Relaxed structures: Fe2PtAu3Ir2

Biaxial strain was applied to Fe2PtAu3Ir2 in the (010) plane. Positive strain is tensile. Indices refer to the conventional cell of the ordered crystal (Pmmm). On the tetragonal axes of the simpler crystal in which Au and Pt aren't told apart, (010) is of the type {100}. The atoms and the rest of the lattice relaxed, so that the only stress is the imposed one.

Fe2PtAu3Ir2 (Pmmm), -1.6% biaxial strain in the (010) plane, spin-polarized, relaxed in PBEsol (VASP):
{"group": "Pmmm", "cell": {"a": 3.867, "b": 4.012, "c": 7.553}, "sites": [["Au", "1e", 0, 0.5, 0], ["Au", "2t", 0.5, 0.5, 0.2525], ["Fe", "2q", 0, 0, 0.2561], ["Ir", "1b", 0.5, 0, 0], ["Ir", "1g", 0, 0.5, 0.5], ["Pt", "1d", 0.5, 0, 0.5]]}

Fe2PtAu3Ir2 (Pmmm), -0.8% biaxial strain in the (010) plane, spin-polarized, relaxed in PBEsol (VASP):
{"group": "Pmmm", "cell": {"a": 3.899, "b": 3.972, "c": 7.614}, "sites": [["Au", "1e", 0, 0.5, 0], ["Au", "2t", 0.5, 0.5, 0.2526], ["Fe", "2q", 0, 0, 0.2567], ["Ir", "1b", 0.5, 0, 0], ["Ir", "1g", 0, 0.5, 0.5], ["Pt", "1d", 0.5, 0, 0.5]]}

Fe2PtAu3Ir2 (Pmmm), +0.8% biaxial strain in the (010) plane, spin-polarized, relaxed in PBEsol (VASP):
{"group": "Pmmm", "cell": {"a": 3.891, "b": 3.962, "c": 7.737}, "sites": [["Au", "1b", 0.5, 0, 0], ["Au", "2t", 0.5, 0.5, 0.2527], ["Fe", "2q", 0, 0, 0.258], ["Ir", "1d", 0.5, 0, 0.5], ["Ir", "1e", 0, 0.5, 0], ["Pt", "1g", 0, 0.5, 0.5]]}

Fe2PtAu3Ir2 (Pmmm), +1.6% biaxial strain in the (010) plane, spin-polarized, relaxed in PBEsol (VASP):
{"group": "Pmmm", "cell": {"a": 3.849, "b": 3.993, "c": 7.799}, "sites": [["Au", "1b", 0.5, 0, 0], ["Au", "2t", 0.5, 0.5, 0.2527], ["Fe", "2q", 0, 0, 0.2586], ["Ir", "1d", 0.5, 0, 0.5], ["Ir", "1e", 0, 0.5, 0], ["Pt", "1g", 0, 0.5, 0.5]]}

Fe2PtAu3Ir2 (Pmmm), +1.6% biaxial strain in the (010) plane, other dimensions held, spin-polarized, relaxed in PBEsol (VASP):
{"group": "Pmmm", "cell": {"a": 3.931, "b": 3.993, "c": 7.799}, "sites": [["Au", "1b", 0.5, 0, 0], ["Au", "2t", 0.5, 0.5, 0.2528], ["Fe", "2q", 0, 0, 0.259], ["Ir", "1d", 0.5, 0, 0.5], ["Ir", "1e", 0, 0.5, 0], ["Pt", "1g", 0, 0.5, 0.5]]}
